Relaxed structures: NbP2

In NbP2, one Nb atom in 12 was replaced by Ti or V. All runs used one cell of 36 atoms, in which the atoms and the lattice relaxed.

Ti substituting for Nb in NbP2 (C2/m), 1 in 12, relaxed in r2SCAN (VASP):
36
Lattice="0.7577 4.91 6.6111 0.7577 -4.91 6.6111 8.8613 0 -0.0022" pbc="T T T"
P 3.199 0 0.646
Nb 0.679 0 1.327
P 1.524 -1.635 3.13
P 1.524 1.635 3.13
P 5.94 0 3.15
P 3.681 -1.599 3.488
P 8.105 0 3.473
P 3.681 1.599 3.488
Nb 4.512 -3.273 5.28
Nb 8.943 -1.634 5.28
Ti 4.503 0 5.267
Nb 8.943 1.634 5.28
Nb 4.512 3.273 5.28
P 1.991 -3.27 5.963
P 6.411 -1.639 5.964
P 2.015 0 5.973
P 6.411 1.639 5.964
P 1.991 3.27 5.963
P 8.381 -3.269 7.251
P 3.96 -1.637 7.251
P 8.387 0 7.251
P 3.96 1.637 7.251
P 8.381 3.269 7.251
Nb 5.865 -3.278 7.948
Nb 1.438 -1.636 7.943
Nb 5.857 0 7.92
Nb 1.438 1.636 7.943
Nb 5.865 3.278 7.948
P 6.695 -1.632 9.739
P 2.274 0 9.744
P 6.695 1.632 9.739
P 8.857 -1.638 10.091
P 4.433 0 10.084
P 8.857 1.638 10.091
Nb 9.698 0 11.892
P 7.177 0 12.58

Ti substituting for Nb in NbP2 (C2/m), 1 in 12, relaxed in PBEsol (VASP):
36
Lattice="0.7733 4.8235 6.5749 0.7733 -4.8235 6.5749 8.8169 0 0.0238" pbc="T T T"
P 3.172 0 0.668
Nb 0.676 0 1.317
P 1.513 -1.606 3.119
P 1.513 1.606 3.119
P 5.9 0 3.158
P 3.688 -1.565 3.479
P 8.085 0 3.473
P 3.688 1.565 3.479
Nb 4.507 -3.214 5.266
Nb 8.915 -1.604 5.279
Ti 4.5 0 5.263
Nb 8.915 1.604 5.279
Nb 4.507 3.214 5.266
P 2.01 -3.213 5.917
P 6.406 -1.606 5.928
P 2.038 0 5.925
P 6.406 1.606 5.928
P 2.01 3.213 5.917
P 3.95 -1.606 7.233
P 3.95 1.606 7.233
P 8.348 -3.212 7.251
P 8.354 0 7.251
P 8.348 3.212 7.251
Nb 5.856 -3.219 7.915
Nb 1.452 -1.607 7.896
Nb 5.851 0 7.889
Nb 1.452 1.607 7.896
Nb 5.856 3.219 7.915
P 6.678 -1.603 9.705
P 2.279 0 9.697
P 6.678 1.603 9.705
P 4.454 0 10.036
P 8.856 -1.61 10.055
P 8.856 1.61 10.055
Nb 9.686 0 11.855
P 7.19 0 12.512

V substituting for Nb in NbP2 (C2/m), 1 in 12, relaxed in r2SCAN (VASP):
36
Lattice="0.7581 4.9173 6.5773 0.7581 -4.9173 6.5773 8.8278 0 0.0021" pbc="T T T"
P 3.185 0 0.638
Nb 0.66 0 1.324
P 1.524 -1.625 3.123
P 1.524 1.625 3.123
P 5.86 0 3.173
P 3.688 -1.568 3.505
P 8.047 0 3.476
P 3.688 1.568 3.505
Nb 4.498 -3.267 5.255
Nb 8.909 -1.631 5.258
V 4.503 0 5.268
Nb 8.909 1.631 5.258
Nb 4.498 3.267 5.255
P 1.977 -3.279 5.928
P 6.358 -1.606 5.897
P 2.034 0 5.94
P 6.358 1.606 5.897
P 1.977 3.279 5.928
P 8.355 -3.275 7.23
P 3.955 -1.602 7.179
P 8.383 0 7.239
P 3.955 1.602 7.179
P 8.355 3.275 7.23
Nb 5.837 -3.277 7.902
Nb 1.446 -1.64 7.898
Nb 5.847 0 7.879
Nb 1.446 1.64 7.898
Nb 5.837 3.277 7.902
P 6.684 -1.639 9.689
P 2.28 0 9.695
P 6.684 1.639 9.689
P 8.841 -1.642 10.04
P 4.433 0 10.037
P 8.841 1.642 10.04
Nb 9.669 0 11.835
P 7.146 0 12.51

V substituting for Nb in NbP2 (C2/m), 1 in 12, relaxed in PBEsol (VASP):
36
Lattice="0.7647 4.8388 6.5374 0.7647 -4.8388 6.5374 8.7817 0 0.0163" pbc="T T T"
P 3.157 0 0.655
Nb 0.657 0 1.311
P 1.508 -1.599 3.11
P 1.508 1.599 3.11
P 5.822 0 3.167
P 3.688 -1.54 3.487
P 8.025 0 3.461
P 3.688 1.54 3.487
Nb 4.484 -3.214 5.233
Nb 8.873 -1.604 5.247
V 4.491 0 5.247
Nb 8.873 1.604 5.247
Nb 4.484 3.214 5.233
P 1.989 -3.227 5.876
P 6.346 -1.578 5.851
P 2.049 0 5.887
P 6.346 1.578 5.851
P 1.989 3.227 5.876
P 8.311 -3.222 7.217
P 3.934 -1.574 7.155
P 8.338 0 7.227
P 3.934 1.574 7.155
P 8.311 3.222 7.217
Nb 1.449 -1.614 7.846
Nb 5.827 0 7.836
Nb 1.449 1.614 7.846
Nb 5.816 -3.224 7.856
Nb 5.816 3.224 7.856
P 6.652 -1.613 9.643
P 2.27 0 9.643
P 6.652 1.613 9.643
P 8.824 -1.617 9.989
P 4.439 0 9.978
P 8.824 1.617 9.989
Nb 9.638 0 11.783
P 7.139 0 12.424
